Relaxed structures: Co2AuTe4

In Co2AuTe4, one Co atom in 8 was replaced by Al, Mn or Ni. All runs used one cell of 28 atoms, in which the atoms and the lattice relaxed.

Co2AuTe4 (I41/amd), relaxed in PBEsol (our DFT code):
{"group": "I4_1/amd", "origin": 2, "cell": {"a": 7.636, "c": 10.785}, "sites": [["Au", "4a", 0, 0.25, 0.875], ["Co", "8d", 0, 0, 0.5], ["Te", "16h", 0, 0.034, 0.2666]]}

Co2AuTe4 (I41/amd), relaxed in HSE06 (our DFT code):
{"group": "I4_1/amd", "origin": 2, "cell": {"a": 7.695, "c": 10.906}, "sites": [["Au", "4a", 0, 0.25, 0.875], ["Co", "8d", 0, 0, 0.5], ["Te", "16h", 0, 0.0327, 0.2668]]}

Co2AuTe4 (I41/amd), relaxed in optB88-vdW (CP2K):
{"group": "I4_1/amd", "origin": 2, "cell": {"a": 7.866, "c": 11.118}, "sites": [["Au", "4a", 0, 0.25, 0.875], ["Co", "8d", 0, 0, 0.5], ["Te", "16h", 0, 0.0321, 0.2658]]}

Al substituting for Co in Co2AuTe4 (I41/amd), 1 in 8, relaxed in PBEsol (our DFT code):
{"group": "P2/m", "cell": {"a": 7.709, "b": 7.679, "c": 10.893, "beta": 90.39}, "sites": [["Al", "1g", 0.5, 0, 0.5], ["Au", "2m", 0.2437, 0, 0.1221], ["Au", "2n", 0.2526, 0.5, 0.3693], ["Co", "1b", 0, 0.5, 0], ["Co", "1c", 0, 0, 0.5], ["Co", "1e", 0.5, 0.5, 0], ["Co", "4o", 0.2471, 0.2514, 0.7529], ["Te", "2m", 0.0331, 0, 0.734], ["Te", "2m", 0.4617, 0, 0.7501], ["Te", "2n", 0.0325, 0.5, 0.7703], ["Te", "2n", 0.4635, 0.5, 0.7687], ["Te", "4o", 0.2347, 0.2285, 0.5202], ["Te", "4o", 0.2481, 0.2859, 0.9838]]}

Al substituting for Co in Co2AuTe4 (I41/amd), 1 in 8, relaxed in r2SCAN (our DFT code):
{"group": "P2/m", "cell": {"a": 7.798, "b": 7.758, "c": 11.006, "beta": 90.4}, "sites": [["Al", "1g", 0.5, 0, 0.5], ["Au", "2m", 0.244, 0, 0.1225], ["Au", "2n", 0.2525, 0.5, 0.3692], ["Co", "1b", 0, 0.5, 0], ["Co", "1c", 0, 0, 0.5], ["Co", "1e", 0.5, 0.5, 0], ["Co", "4o", 0.2471, 0.2511, 0.7529], ["Te", "2m", 0.0321, 0, 0.7346], ["Te", "2m", 0.4631, 0, 0.7493], ["Te", "2n", 0.0316, 0.5, 0.7698], ["Te", "2n", 0.4645, 0.5, 0.7681], ["Te", "4o", 0.2364, 0.2283, 0.5192], ["Te", "4o", 0.2481, 0.2849, 0.9845]]}

Al substituting for Co in Co2AuTe4 (I41/amd), 1 in 8, relaxed in HSE06 (our DFT code):
{"group": "P2/m", "cell": {"a": 7.771, "b": 7.738, "c": 10.997, "beta": 90.24}, "sites": [["Al", "1g", 0.5, 0, 0.5], ["Au", "2m", 0.2461, 0, 0.1223], ["Au", "2n", 0.2517, 0.5, 0.37], ["Co", "1b", 0, 0.5, 0], ["Co", "1c", 0, 0, 0.5], ["Co", "1e", 0.5, 0.5, 0], ["Co", "4o", 0.2466, 0.2512, 0.7527], ["Te", "2m", 0.0312, 0, 0.7339], ["Te", "2m", 0.4625, 0, 0.7483], ["Te", "2n", 0.0309, 0.5, 0.7701], ["Te", "2n", 0.4642, 0.5, 0.7686], ["Te", "4o", 0.2362, 0.2284, 0.5199], ["Te", "4o", 0.2483, 0.2846, 0.984]]}

Mn substituting for Co in Co2AuTe4 (I41/amd), 1 in 8, spin-polarized, relaxed in PBEsol (our DFT code):
{"group": "P2/m", "cell": {"a": 7.658, "b": 7.675, "c": 10.82, "beta": 90.1}, "sites": [["Au", "2m", 0.2541, 0, 0.1225], ["Au", "2n", 0.2524, 0.5, 0.3722], ["Co", "1b", 0, 0.5, 0], ["Co", "1e", 0.5, 0.5, 0], ["Co", "1g", 0.5, 0, 0.5], ["Co", "4o", 0.249, 0.2506, 0.7512], ["Mn", "1c", 0, 0, 0.5], ["Te", "2m", 0.0338, 0, 0.7406], ["Te", "2m", 0.4645, 0, 0.734], ["Te", "2n", 0.033, 0.5, 0.7673], ["Te", "2n", 0.4642, 0.5, 0.7682], ["Te", "4o", 0.2503, 0.2853, 0.9839], ["Te", "4o", 0.2563, 0.2214, 0.5177]]}

Mn substituting for Co in Co2AuTe4 (I41/amd), 1 in 8, spin-polarized, relaxed in r2SCAN (our DFT code):
{"group": "P2/m", "cell": {"a": 7.789, "b": 7.746, "c": 10.977, "beta": 90.38}, "sites": [["Au", "2m", 0.2458, 0, 0.1234], ["Au", "2n", 0.2528, 0.5, 0.3697], ["Co", "1b", 0, 0.5, 0], ["Co", "1c", 0, 0, 0.5], ["Co", "1e", 0.5, 0.5, 0], ["Co", "4o", 0.2477, 0.2508, 0.7524], ["Mn", "1g", 0.5, 0, 0.5], ["Te", "2m", 0.0319, 0, 0.735], ["Te", "2m", 0.4628, 0, 0.7453], ["Te", "2n", 0.0321, 0.5, 0.7688], ["Te", "2n", 0.465, 0.5, 0.7678], ["Te", "4o", 0.2391, 0.2256, 0.519], ["Te", "4o", 0.2493, 0.2847, 0.9847]]}

Mn substituting for Co in Co2AuTe4 (I41/amd), 1 in 8, spin-polarized, relaxed in HSE06 (our DFT code):
{"group": "P2/m", "cell": {"a": 7.815, "b": 7.699, "c": 10.985, "beta": 90.8}, "sites": [["Au", "2m", 0.2473, 0, 0.1249], ["Au", "2n", 0.2572, 0.5, 0.3693], ["Co", "1b", 0, 0.5, 0], ["Co", "1c", 0, 0, 0.5], ["Co", "1e", 0.5, 0.5, 0], ["Co", "4o", 0.2446, 0.2513, 0.7534], ["Mn", "1g", 0.5, 0, 0.5], ["Te", "2m", 0.0291, 0, 0.735], ["Te", "2m", 0.4584, 0, 0.7474], ["Te", "2n", 0.0289, 0.5, 0.7692], ["Te", "2n", 0.4628, 0.5, 0.7684], ["Te", "4o", 0.2363, 0.2274, 0.5212], ["Te", "4o", 0.2491, 0.285, 0.9848]]}

Ni substituting for Co in Co2AuTe4 (I41/amd), 1 in 8, relaxed in PBEsol (our DFT code):
{"group": "P2/m", "cell": {"a": 7.666, "b": 7.634, "c": 10.8, "beta": 90.25}, "sites": [["Au", "2m", 0.2505, 0, 0.1255], ["Au", "2n", 0.2522, 0.5, 0.3739], ["Co", "1b", 0, 0.5, 0], ["Co", "1c", 0, 0, 0.5], ["Co", "1e", 0.5, 0.5, 0], ["Co", "4o", 0.2486, 0.2496, 0.7505], ["Ni", "1g", 0.5, 0, 0.5], ["Te", "2m", 0.0324, 0, 0.7342], ["Te", "2m", 0.4626, 0, 0.7366], ["Te", "2n", 0.0333, 0.5, 0.7671], ["Te", "2n", 0.4643, 0.5, 0.7672], ["Te", "4o", 0.2463, 0.2178, 0.5181], ["Te", "4o", 0.2501, 0.2846, 0.9838]]}

Ni substituting for Co in Co2AuTe4 (I41/amd), 1 in 8, relaxed in r2SCAN (our DFT code):
{"group": "P2/m", "cell": {"a": 7.752, "b": 7.71, "c": 10.918, "beta": 90.32}, "sites": [["Au", "2m", 0.2502, 0, 0.1257], ["Au", "2n", 0.2529, 0.5, 0.3737], ["Co", "1b", 0, 0.5, 0], ["Co", "1c", 0, 0, 0.5], ["Co", "1e", 0.5, 0.5, 0], ["Co", "4o", 0.2487, 0.2495, 0.7505], ["Ni", "1g", 0.5, 0, 0.5], ["Te", "2m", 0.0314, 0, 0.7348], ["Te", "2m", 0.4638, 0, 0.7367], ["Te", "2n", 0.0322, 0.5, 0.7665], ["Te", "2n", 0.4653, 0.5, 0.7669], ["Te", "4o", 0.2468, 0.2185, 0.5176], ["Te", "4o", 0.2501, 0.2834, 0.9843]]}

Ni substituting for Co in Co2AuTe4 (I41/amd), 1 in 8, relaxed in HSE06 (our DFT code):
{"group": "P2/m", "cell": {"a": 7.747, "b": 7.668, "c": 10.902, "beta": 90.43}, "sites": [["Au", "2m", 0.2503, 0, 0.1266], ["Au", "2n", 0.2544, 0.5, 0.3735], ["Co", "1b", 0, 0.5, 0], ["Co", "1c", 0, 0, 0.5], ["Co", "1e", 0.5, 0.5, 0], ["Co", "4o", 0.2483, 0.2496, 0.7506], ["Ni", "1g", 0.5, 0, 0.5], ["Te", "2m", 0.0308, 0, 0.7346], ["Te", "2m", 0.4636, 0, 0.7358], ["Te", "2n", 0.0314, 0.5, 0.7664], ["Te", "2n", 0.4654, 0.5, 0.7673], ["Te", "4o", 0.2472, 0.2181, 0.5182], ["Te", "4o", 0.2503, 0.2832, 0.9839]]}

Ni substituting for Co in Co2AuTe4 (I41/amd), 1 in 8, relaxed in optB88-vdW (CP2K):
{"group": "P2/m", "cell": {"a": 7.898, "b": 7.864, "c": 11.132, "beta": 90.29}, "sites": [["Au", "2m", 0.251, 0, 0.1255], ["Au", "2n", 0.2532, 0.5, 0.3738], ["Co", "1b", 0, 0.5, 0], ["Co", "1c", 0, 0, 0.5], ["Co", "1e", 0.5, 0.5, 0], ["Co", "4o", 0.2473, 0.2496, 0.7509], ["Ni", "1g", 0.5, 0, 0.5], ["Te", "2m", 0.0298, 0, 0.7349], ["Te", "2m", 0.4639, 0, 0.737], ["Te", "2n", 0.0307, 0.5, 0.7663], ["Te", "2n", 0.4656, 0.5, 0.7664], ["Te", "4o", 0.2464, 0.2195, 0.5174], ["Te", "4o", 0.25, 0.2826, 0.9848]]}
